Orthorhombic HgPb2ZnSeTe3 from first principles

HgPb2ZnSeTe3 was built from Hg3ZnSeTe3 (Pmm2; itself made from HgTe by substitution) by replacing 66.7% of the Hg by Be in an ordered pattern, then replacing Be by Pb.

VASP relaxed the cell in PBEsol, with PBE PAW potentials (Zn, Se, Te, Hg, Pb_d), a 450 eV cutoff, Gaussian smearing of 0.02 eV. That geometry also served for TASK (GPAW). A copy was also relaxed with the hybrid HSE06 (VASP) and the machine-learned potential PET-OMat-S.

Computing times, on virtual CPUs of a shared Intel Xeon server
Method | k-points | One run
PBEsol (VASP) | 6×3×4 | not given
TASK (GPAW) | 6×3×4 | 5.3 min on 2 CPUs
B1WC (VASP) | 3×2×2 | not given
HSE06 (VASP) | 4×2×3 | not given
PET-OMat-S | n/a | under 1 s on 1 CPU
One run is the wall time to compute the 8-atom cell from scratch, at fixed geometry with those k-points, plus any analysis of its bands, orbitals and charges, which differs between methods. Semilocal runs correct the energies, forces and stresses of HSE06 (VASP) for a coarse k-mesh, and a single run's time leaves them out.

A machine-learned potential finds that this structure, once disturbed, distorts and gains at least 67 meV per atom. Spin-orbit coupling is left out of the properties listed below, though the crystal holds Hg, Pb and Te. TASK is a meta-GGA for band gaps, whose exchange depends strongly on the kinetic energy density, with LDA correlation. The HSE06 k-mesh is coarse, which can put its gap about 0.05 eV off.

The crystal is orthorhombic (Pmm2). Its primitive cell in POSCAR format:
HgPb2ZnSeTe3
1.0
4.5056 0 0
0 9.2604 0
0 0 6.9735
Zn Se Te Pb Hg
1 1 3 2 1
Direct
0.5 0 0.4922
0 0.5 0.2899
0.5 0.7645 0.7062
0.5 0.2355 0.7062
0 0 0.288
0 0.7397 0.0097
0 0.2603 0.0097
0.5 0.5 0.4982

Zn has 4 Te at 2.64 to 2.66 Å; Hg has 2 Se at 2.68 and 2 Te at 2.85 Å.

Property | PBEsol | HSE06 | PET-OMat-S | TASK
Band gap (eV) | 0.16 | 0.71 | n/a | 0.92
Formation energy (eV/atom) | −0.162 | −0.313 | −0.258 | n/a
Volume per atom (Å³) | 36.37 | 37.57 | 38.64 | n/a
Harmonic-mean electron mass (m_e) | n/a | n/a | n/a | 0.398
Highest TO phonon at Γ (cm⁻¹) | 163 | n/a | 145 | n/a

At 0 K, PBEsol finds it unstable against strain.